Ca3PtO4 (I4/mmm)

This crystal was built from Ba3PtO4 (I4/mmm) by replacing Ba by Ca.

The geometry is from HSE06 (VASP, 520 eV cutoff) under symmetry constraints. Single-point runs followed with MVS (VASP). Values from r2SCAN (VASP) and the machine-learned potential MACE-MPA-0 follow a separate relaxation.

Computing times, on virtual CPUs of a shared Intel Xeon server
Method | k-points | One run
HSE06 (VASP) | 4×4×4 | 21 min on 16 CPUs
r2SCAN (VASP) | 6×6×6 | 2.5 min on 1 CPU
MVS (VASP) | 6×6×6 | 3.1 min on 1 CPU
DD-r2SCANH (VASP) | 3×3×3 | 4.4 min on 6 CPUs
MACE-MPA-0 | n/a | under 1 s on 1 CPU
One run is the wall time to compute the 8-atom cell from scratch, at fixed geometry with those k-points, plus any analysis of its bands, orbitals and charges, which differs between methods. One run of DD-r2SCANH (VASP) leaves out the run for its permittivity. Semilocal runs correct the energies, forces and stresses of HSE06 (VASP) for a coarse k-mesh, and a single run's time leaves them out.

A machine-learned potential finds that this structure, once disturbed, distorts and gains at least 36 meV per atom. Spin-orbit coupling is left out of the properties listed below, though the crystal holds Pt. MVS is the meta-GGA “made very simple”, a forerunner of SCAN.

The crystal is tetragonal (I4/mmm). Its primitive cell in extended XYZ format, in Å:
8
Lattice="-2.943 2.943 3.1634 2.943 -2.943 3.1634 2.943 2.943 -3.1634" pbc="T T T"
O 1.53 1.53 0
O 1.413 1.413 3.163
O 1.413 -1.413 3.163
O -1.413 1.413 3.163
Ca 0 0 0
Ca 0 2.943 1.582
Ca 2.943 0 1.582
Pt 0 0 3.163

Property | HSE06 | r2SCAN | MACE-MPA-0 | MVS
Band gap (eV) | 3.35 | 2.38 | n/a | 2.65
Formation energy (eV/atom) | −2.291 | −2.449 | −2.303 | n/a
Volume per atom (Å³) | 13.70 | 13.69 | 14.37 | n/a
Harmonic-mean electron mass (m_e) | n/a | 0.823 | n/a | 0.829
Highest TO phonon at Γ (cm⁻¹) | n/a | n/a | 653 | n/a

In HSE06 the gap is indirect; the valence edge is mainly Pt d and O p.

At 0 K, PBEsol in the program VASP finds it unstable, with imaginary vibration at the zone centre (down to 165i cm⁻¹).